WMo2Ge4Si2 (C2/m)

The starting structure is that of MoGe2 (I4/mmm), with 1/3 of the Ge replaced by Si and 1/3 of the Mo replaced by W in one ordered arrangement.

The geometry is from PBEsol (Quantum ESPRESSO, 80 Ry cutoff) under symmetry constraints. Values from the machine-learned potential SevenNet-l3i5 follow a separate relaxation.

Computing times, on virtual CPUs of a shared server
Method | k-points | One run
PBEsol (Quantum ESPRESSO) | 10×10×10 | 6.8 min on 16 CPUs
SevenNet-l3i5 | n/a | under 1 s on 1 CPU
One run is the wall time to compute the 9-atom cell from scratch, at fixed geometry with those k-points, plus any analysis of its bands, orbitals and charges, which differs between methods.

The density of states is a broadened average over interpolated bands, and can be 20% or more from the value at the Fermi level itself.

Method | Formation energy (eV/atom) | Volume per atom (Å³) | Bulk modulus (GPa) | Density of states at E_F (states/eV per atom)
PBEsol | −0.282 | 14.35 | n/a | 0.17
SevenNet-l3i5 | −0.190 | 14.88 | 188 | n/a

It has no band gap in PBEsol, and the states at the Fermi level are mainly Mo d and W d.

At 0 K, SevenNet-l3i5 finds no imaginary vibration in a supercell of 18 atoms.

The crystal is monoclinic (C2/m). Its primitive cell in extended XYZ format, in Å:
9
Lattice="0 3.2677 0 1.2294 -1.6338 6.2246 6.3491 -1.6338 -0.0003" pbc="T T T"
Si 0.449 1.634 2.079
Si 7.13 -1.634 4.145
Ge 2.09 1.634 0.041
Ge 4.659 -1.634 2.103
Ge 2.92 1.634 4.121
Ge 5.489 -1.634 6.184
Mo 5.099 0 4.127
Mo 2.48 0 2.097
W 0 0 0